Orthorhombic RbLiI2 from first principles

This crystal was derived from RbLiCl2 (Cmcm) by replacing Cl by I.

How was it computed?
Our DFT code relaxed the cell in r2SCAN, with our DFT code's soft PAW datasets, plane waves to 500 eV, Gaussian smearing of 0.02 eV. A copy was also relaxed with the hybrid HSE06 (our DFT code) and PBEsol (our DFT code).

Computing times, on virtual CPUs of a shared AMD EPYC server
Method | k-points | One run
r2SCAN (our DFT code) | 5×5×3 | 38 s on 1 CPU
PBEsol (our DFT code) | 5×5×3 | 33 s on 1 CPU
r2SCAN+D3(BJ) (our DFT code) | 5×5×3 | 27 s on 1 CPU
HSE06 (our DFT code) | 3×3×2 | 69 s on 1 CPU
B3PW91 (VASP) | 3×3×2 | not given
One run is the wall time to compute the 8-atom cell from scratch, at fixed geometry with those k-points, plus any analysis of its bands, orbitals and charges, which differs between methods. Semilocal runs correct the energies, forces and stresses of HSE06 (our DFT code) and B3PW91 (VASP) for a coarse k-mesh, and a single run's time leaves them out.

Spin-orbit coupling is left out of the properties listed below, though the crystal holds I. The formation energy's elemental references include the I2 molecule. The HSE06 k-mesh is coarse, which can put its gap about 0.05 eV off.

Where are the atoms?
The crystal is orthorhombic (Cmcm). Its primitive cell in fractional coordinates:
a, b, c = 8.452, 8.452, 8.365 Å; α, β, γ = 90°, 90°, 147.48°
Li 0.8887 0.1113 0.75
Li 0.1113 0.8887 0.25
I 0 0 0.5
I 0 0 0
I 0.2984 0.7016 0.75
I 0.7016 0.2984 0.25
Rb 0.623 0.377 0.75
Rb 0.377 0.623 0.25

Rb has 6 I at 3.70 to 3.74 Å; Li has 4 I at 2.76 to 2.78 Å.

What does the calculation predict?
Property | r2SCAN | HSE06 | PBEsol
Band gap (eV) | 4.49 | 4.80 | 3.75
Formation energy (eV/atom) | −1.678 | −1.561 | −1.507
Volume per atom (Å³) | 40.16 | 40.63 | 38.44
Bulk modulus (GPa) | n/a | 12 | 13
Harmonic-mean electron mass (m_e) | 0.344 | 0.338 | 0.319
Harmonic-mean hole mass (m_e) | n/a | 0.99 | n/a

In r2SCAN the gap is direct; the valence edge is mainly I p; the conduction edge is mainly Rb s and I s.

What is known of its stability?
At 0 K, r2SCAN finds a vibration that is very soft or unstable.